Trigonal ZrWN2 from first principles

ZrWN2 was modelled from MoN (P63/mmc) by making a 2 + 2 superlattice of Mo and W (0001) planes, then rearranging the W and Mo atoms into a pattern of space group P3m1, then replacing Mo by Zr.

How was it computed?
PBE: plane-wave DFT, gave the structure
SevenNet-0: machine-learned potential, relaxed for itself
r2SCAN: meta-GGA DFT, relaxed for itself

Computing times, on virtual CPUs of a shared Intel Xeon (Granite Rapids) server
Method | k-points | One run
PBE | 13×13×2 | 2.5 min on 1 CPU
r2SCAN | 13×13×2 | 1.7 min on 1 CPU
SevenNet-0 | n/a | under 1 s on 1 CPU
One run is the wall time to compute the 16-atom cell from scratch, at fixed geometry with those k-points, plus any analysis of its bands, orbitals and charges, which differs between methods.

A machine-learned potential finds that this structure, once disturbed, distorts and gains at least 15 meV per atom. The density of states is a broadened average over interpolated bands, and can be 20% or more from the value at the Fermi level itself.

Where are the atoms?
The crystal is trigonal (P3m1). Its primitive cell in fractional coordinates:
a, b, c = 2.96, 2.96, 23.61 Å; α, β, γ = 90°, 90°, 120°
N 0.6667 0.3333 0.0587
N 0.6667 0.3333 0.5619
N 0.6667 0.3333 0.3096
N 0.6667 0.3333 0.8111
N 0.3333 0.6667 0.1927
N 0.3333 0.6667 0.6799
N 0.3333 0.6667 0.4439
N 0.3333 0.6667 0.9422
W 0 0 0.0003
W 0 0 0.5017
W 0 0 0.251
W 0 0 0.6224
Zr 0 0 0.7478
Zr 0 0 0.1256
Zr 0 0 0.3764
Zr 0 0 0.8748

What does the calculation predict?
Property | Method and value
Formation energy (eV/atom) | PBE gives −0.722, SevenNet-0 gives −0.775, r2SCAN gives −0.840
Volume per atom (Å³) | PBE gives 11.20, SevenNet-0 gives 11.04, r2SCAN gives 11.08
Bulk modulus (GPa) | SevenNet-0 gives 319
Density of states within 0.4 eV of E_F (states/eV per atom) | PBE gives 0.37, r2SCAN gives 0.35

It has no band gap in PBE, and the states at the Fermi level are mainly W d and Zr d.

What is known of its stability?
At 0 K, SevenNet-0 finds it unstable, with imaginary vibration in a supercell of 64 atoms (down to 67i cm⁻¹).